Relaxed structures: InGa3P2As2

In InGa3P2As2, every P atom was replaced by N or Sb. Each began in the structure of InGa3P2As2, and the atoms and the lattice relaxed within its symmetry.

InGa3N2As2 (R3m), relaxed in PBEsol:
{"group": "R3m", "cell": {"a": 3.6, "c": 37.778}, "sites": [["As", "3a", 0, 0, 0.4449], ["As", "3a", 0, 0, 0.9374], ["Ga", "3a", 0, 0, 0.0026], ["Ga", "3a", 0, 0, 0.242], ["Ga", "3a", 0, 0, 0.5111], ["In", "3a", 0, 0, 0.7394], ["N", "3a", 0, 0, 0.1902], ["N", "3a", 0, 0, 0.6825]]}

InGa3Sb2As2 (R3m), relaxed in r2SCAN:
{"group": "R3m", "cell": {"a": 4.255, "c": 41.713}, "sites": [["As", "3a", 0, 0, 0.441], ["As", "3a", 0, 0, 0.9366], ["Ga", "3a", 0, 0, 0.2522], ["Ga", "3a", 0, 0, 0.4998], ["Ga", "3a", 0, 0, 0.9955], ["In", "3a", 0, 0, 0.7522], ["Sb", "3a", 0, 0, 0.1885], ["Sb", "3a", 0, 0, 0.6843]]}

InGa3Sb2As2 (R3m), relaxed in PBEsol:
{"group": "R3m", "cell": {"a": 4.241, "c": 41.58}, "sites": [["As", "3a", 0, 0, 0.0635], ["As", "3a", 0, 0, 0.559], ["Ga", "3a", 0, 0, 0.0045], ["Ga", "3a", 0, 0, 0.5002], ["Ga", "3a", 0, 0, 0.7477], ["In", "3a", 0, 0, 0.2479], ["Sb", "3a", 0, 0, 0.3156], ["Sb", "3a", 0, 0, 0.8115]]}
